Tetragonal ZrNbFe from first principles

This crystal was modelled from Ti2Fe (I4/mmm) by replacing Ti by Nb, then making a 1 + 1 superlattice of Nb and Zr (100) planes.

Method
PBEsol: plane-wave DFT (VASP), gave the structure
MACE-MPA-0: machine-learned potential, relaxed for itself

Computing times, on virtual CPUs of a shared Intel Xeon server
Method | k-points | One run
PBEsol (VASP) | 12×12×4 | not given
TPSS (Quantum ESPRESSO) | 12×12×4 | 30 min on 16 CPUs
MACE-MPA-0 | n/a | under 1 s on 1 CPU
PBEsol+DMFT (w2dynamics) | 12×12×4 | not given
One run is the wall time to compute the 6-atom cell from scratch, at fixed geometry with those k-points, plus any analysis of its bands, orbitals and charges, which differs between methods. DMFT's k-points and times are for primitive cells, which can have fewer atoms, and one run covers its bands and all the iterations of its loop.

The anisotropy is the energy with the spins across an axis, as a mean over such directions, less that with them along it. Here that axis is the crystal's main axis of symmetry. It is the spin-orbit part alone, with no dipolar or shape energy, for a perfectly ordered crystal at 0 K, from the magnetic force theorem on a finer k-mesh than the one listed (in the first method, 21×21×7). In tests on 17 metals, PBEsol gave the measured sign for 16, but came within a factor of two for only 10. Bulk ZrNbFe (1 + 1 superlattice) was computed with parallel spins. At its relaxed geometry under PBEsol, the lower of two antiparallel starts ends within 15 meV per magnetic atom, so the true order is left open.

Structure
data_ZrNbFe
_symmetry_space_group_name_H-M 'P4/mmm'
_symmetry_Int_Tables_number 123
_cell_length_a 3.119
_cell_length_b 3.119
_cell_length_c 10.021
_cell_angle_alpha 90
_cell_angle_beta 90
_cell_angle_gamma 90
loop_
_atom_site_label
_atom_site_fract_x
_atom_site_fract_y
_atom_site_fract_z
Zr1 0 0 0.344
Nb1 0.5 0.5 0.147
Fe1 0 0 0
Fe2 0.5 0.5 0.5

Properties
Property | PBEsol | MACE-MPA-0
Formation energy (eV/atom) | −0.061 | −0.029
Spin moment per atom (μB) | 0.09 | n/a
Volume per atom (Å³) | 16.25 | 17.05
Magnetocrystalline anisotropy (positive for an easy axis), in meV/atom | −0.006 | n/a

It has no band gap in PBEsol, and the states at the Fermi level are mainly Fe d and Nb d. TPSS in the program Quantum ESPRESSO disagrees on the spin moment per atom, giving 0.26 μB. Dynamical mean-field theory (PBEsol+DMFT in w2dynamics; U = 6.6 eV and J = 0.82 eV on Fe d; U = 3 eV and J = 0.48 eV on Nb d) describes the paramagnet at 600 K. Such results depend on U and J. The paramagnet is a Fermi liquid. It has a mass enhancement of 1.7 and unscreened d moments of up to 0.7 μB.

Stability
At 0 K, MACE-MPA-0 finds it unstable, with imaginary vibration in a supercell of 24 atoms (down to 35i cm⁻¹).